Relaxed structures: Fe3Al4

In Fe3Al4, every Fe atom was replaced by Co or Mo. Each began in the structure of Fe3Al4, and the atoms and the lattice relaxed within its symmetry.

Fe3Al4 (I4/mmm), spin-polarized, relaxed in r2SCAN (our DFT code):
{"group": "I4/mmm", "cell": {"a": 3.035, "c": 19.787}, "sites": [["Al", "4e", 0, 0, 0.1511], ["Al", "4e", 0, 0, 0.4335], ["Fe", "2a", 0, 0, 0], ["Fe", "4e", 0, 0, 0.282]]}

Fe3Al4 (I4/mmm), spin-polarized, relaxed in SOGGA (VASP):
{"group": "I4/mmm", "cell": {"a": 2.966, "c": 19.655}, "sites": [["Al", "4e", 0, 0, 0.1518], ["Al", "4e", 0, 0, 0.4342], ["Fe", "2a", 0, 0, 0], ["Fe", "4e", 0, 0, 0.2838]]}

Fe3Al4 (I4/mmm), spin-polarized, relaxed in r2SCAN+rVV10 (our DFT code):
{"group": "I4/mmm", "cell": {"a": 3.028, "c": 19.754}, "sites": [["Al", "4e", 0, 0, 0.151], ["Al", "4e", 0, 0, 0.4335], ["Fe", "2a", 0, 0, 0], ["Fe", "4e", 0, 0, 0.282]]}

Fe3Al4 (I4/mmm), spin-polarized, relaxed in HSE06 (our DFT code):
{"group": "I4/mmm", "cell": {"a": 3.075, "c": 20.105}, "sites": [["Al", "4e", 0, 0, 0.151], ["Al", "4e", 0, 0, 0.4328], ["Fe", "2a", 0, 0, 0], ["Fe", "4e", 0, 0, 0.2806]]}

Co3Al4 (I4/mmm), spin-polarized, relaxed in SOGGA (VASP):
{"group": "I4/mmm", "cell": {"a": 2.984, "c": 19.303}, "sites": [["Al", "4e", 0, 0, 0.155], ["Al", "4e", 0, 0, 0.4321], ["Co", "2a", 0, 0, 0], ["Co", "4e", 0, 0, 0.2889]]}

Co3Al4 (I4/mmm), spin-polarized, relaxed in r2SCAN+rVV10 (our DFT code):
{"group": "I4/mmm", "cell": {"a": 3.011, "c": 19.264}, "sites": [["Al", "4e", 0, 0, 0.1528], ["Al", "4e", 0, 0, 0.4323], ["Co", "2a", 0, 0, 0], ["Co", "4e", 0, 0, 0.2865]]}

Co3Al4 (I4/mmm), spin-polarized, relaxed in HSE06 (our DFT code):
{"group": "I4/mmm", "cell": {"a": 3.036, "c": 19.496}, "sites": [["Al", "4e", 0, 0, 0.1522], ["Al", "4e", 0, 0, 0.4332], ["Co", "2a", 0, 0, 0], ["Co", "4e", 0, 0, 0.2856]]}

Mo3Al4 (I4/mmm), unstable to distortion according to a learned potential, relaxed in SOGGA (VASP):
{"group": "I4/mmm", "cell": {"a": 3.185, "c": 20.666}, "sites": [["Al", "4e", 0, 0, 0.1442], ["Al", "4e", 0, 0, 0.4312], ["Mo", "2a", 0, 0, 0], ["Mo", "4e", 0, 0, 0.2835]]}

Mo3Al4 (I4/mmm), unstable to distortion according to a learned potential, relaxed in r2SCAN+rVV10 (our DFT code):
{"group": "I4/mmm", "cell": {"a": 3.198, "c": 20.691}, "sites": [["Al", "4e", 0, 0, 0.1436], ["Al", "4e", 0, 0, 0.4313], ["Mo", "2a", 0, 0, 0], ["Mo", "4e", 0, 0, 0.2835]]}

Mo3Al4 (I4/mmm), unstable to distortion according to a learned potential, relaxed in HSE06 (our DFT code):
{"group": "I4/mmm", "cell": {"a": 3.191, "c": 20.759}, "sites": [["Al", "4e", 0, 0, 0.1448], ["Al", "4e", 0, 0, 0.4318], ["Mo", "2a", 0, 0, 0], ["Mo", "4e", 0, 0, 0.2831]]}

Mo3Al4 (I4/mmm), held on the lattice of Fe3Al4, relaxed in r2SCAN (our DFT code):
{"group": "I4/mmm", "cell": {"a": 3.037, "c": 19.778}, "sites": [["Al", "4e", 0, 0, 0.1421], ["Al", "4e", 0, 0, 0.4295], ["Mo", "2a", 0, 0, 0], ["Mo", "4e", 0, 0, 0.2852]]}

Mo3Al4 (I4/mmm), held on the lattice of Fe3Al4, relaxed in PBEsol (our DFT code):
{"group": "I4/mmm", "cell": {"a": 2.972, "c": 19.653}, "sites": [["Al", "4e", 0, 0, 0.1421], ["Al", "4e", 0, 0, 0.429], ["Mo", "2a", 0, 0, 0], ["Mo", "4e", 0, 0, 0.2857]]}

Mo3Al4 (I4/mmm), held on the lattice of Fe3Al4, relaxed in SOGGA (VASP):
{"group": "I4/mmm", "cell": {"a": 2.966, "c": 19.654}, "sites": [["Al", "4e", 0, 0, 0.1421], ["Al", "4e", 0, 0, 0.4289], ["Mo", "2a", 0, 0, 0], ["Mo", "4e", 0, 0, 0.2857]]}

Mo3Al4 (I4/mmm), held on the lattice of Fe3Al4, relaxed in r2SCAN+rVV10 (our DFT code):
{"group": "I4/mmm", "cell": {"a": 3.027, "c": 19.758}, "sites": [["Al", "4e", 0, 0, 0.1421], ["Al", "4e", 0, 0, 0.4294], ["Mo", "2a", 0, 0, 0], ["Mo", "4e", 0, 0, 0.2853]]}

Mo3Al4 (I4/mmm), held on the lattice of Fe3Al4, relaxed in HSE06 (our DFT code):
{"group": "I4/mmm", "cell": {"a": 3.075, "c": 20.108}, "sites": [["Al", "4e", 0, 0, 0.1431], ["Al", "4e", 0, 0, 0.4305], ["Mo", "2a", 0, 0, 0], ["Mo", "4e", 0, 0, 0.2843]]}
